Relaxed structures: CoAg2Al

A uniaxial stress strained CoAg2Al along [11-20]. Positive strain is tensile. Indices refer to the conventional cell of the ordered crystal (P3m1). The atoms and the rest of the lattice relaxed, so that the only stress is the imposed one.

CoAg2Al (P3m1), -0.75% uniaxial strain along [11-20], spin-polarized, relaxed in PBEsol (VASP):
{"group": "Cm", "cell": {"a": 4.871, "b": 2.781, "c": 8.583, "beta": 90.0}, "sites": [["Ag", "2a", 0.1694, 0.5, 0.2677], ["Ag", "2a", 0.4994, 0.5, 0.9865], ["Al", "2a", 0.3311, 0, 0.7267], ["Co", "2a", 0, 0, 0.5191]]}

CoAg2Al (P3m1), +0.75% uniaxial strain along [11-20], spin-polarized, relaxed in PBEsol (VASP):
{"group": "Cm", "cell": {"a": 4.835, "b": 2.823, "c": 8.559, "beta": 90.0}, "sites": [["Ag", "2a", 0.3362, 0, 0.7322], ["Ag", "2a", 0.4994, 0.5, 0.0136], ["Al", "2a", 0.1644, 0.5, 0.2733], ["Co", "2a", 0.0001, 0, 0.4809]]}

CoAg2Al (P3m1), +1.5% uniaxial strain along [11-20], spin-polarized, relaxed in PBEsol (VASP):
{"group": "Cm", "cell": {"a": 4.817, "b": 2.844, "c": 8.546, "beta": 90.0}, "sites": [["Ag", "2a", 0.3391, 0, 0.2678], ["Ag", "2a", 0.4987, 0.5, 0.9864], ["Al", "2a", 0.162, 0.5, 0.7266], ["Co", "2a", 0.0002, 0, 0.5192]]}

CoAg2Al (P3m1), +1.5% uniaxial strain along [11-20], other dimensions held, spin-polarized, relaxed in PBEsol (VASP):
{"group": "Cm", "cell": {"a": 4.853, "b": 2.844, "c": 8.572, "beta": 90.0}, "sites": [["Ag", "2a", 0.3371, 0, 0.2679], ["Ag", "2a", 0.4991, 0.5, 0.9863], ["Al", "2a", 0.1637, 0.5, 0.7265], ["Co", "2a", 0.0001, 0, 0.5193]]}
